Relaxed structures: MoS2

In a sheet of MoS2, every Mo atom was replaced by Nb, Ta or W. Each began in the structure of MoS2, and the atoms and the in-plane lattice relaxed within its symmetry.

A sheet of NbS2, held on the lattice of MoS2, relaxed in PBEsol (GPAW):
3
Lattice="3.1397 0 0 -1.5699 2.7191 0 0 0 16.127" pbc="T T F"
S 1.57 0.906 6.45
Nb 0 0 8.063
S 1.57 0.906 9.677
